Relaxed structures: Mg3CdZn2Te6

In Mg3CdZn2Te6, every Zn atom was replaced by Co, Ni, Cu or Hg. Each began in the structure of Mg3CdZn2Te6, and the atoms and the lattice relaxed within its symmetry.

Mg3CdZn2Te6 (Pm), relaxed in PBE (VASP):
{"group": "Pm", "cell": {"a": 7.845, "b": 4.536, "c": 11.164, "beta": 90.03}, "sites": [["Cd", "1b", 0.1658, 0.5, 0.3365], ["Mg", "1a", 0.6681, 0, 0.3361], ["Mg", "1a", 0.999, 0, 0.9937], ["Mg", "1b", 0.5011, 0.5, 0.9952], ["Te", "1a", 0.3383, 0, 0.4285], ["Te", "1a", 0.6668, 0, 0.0842], ["Te", "1a", 0.9996, 0, 0.7407], ["Te", "1b", 0.1664, 0.5, 0.0801], ["Te", "1b", 0.5, 0.5, 0.7423], ["Te", "1b", 0.8284, 0.5, 0.4271], ["Zn", "1a", 0.3335, 0, 0.6682], ["Zn", "1b", 0.8329, 0.5, 0.6672]]}
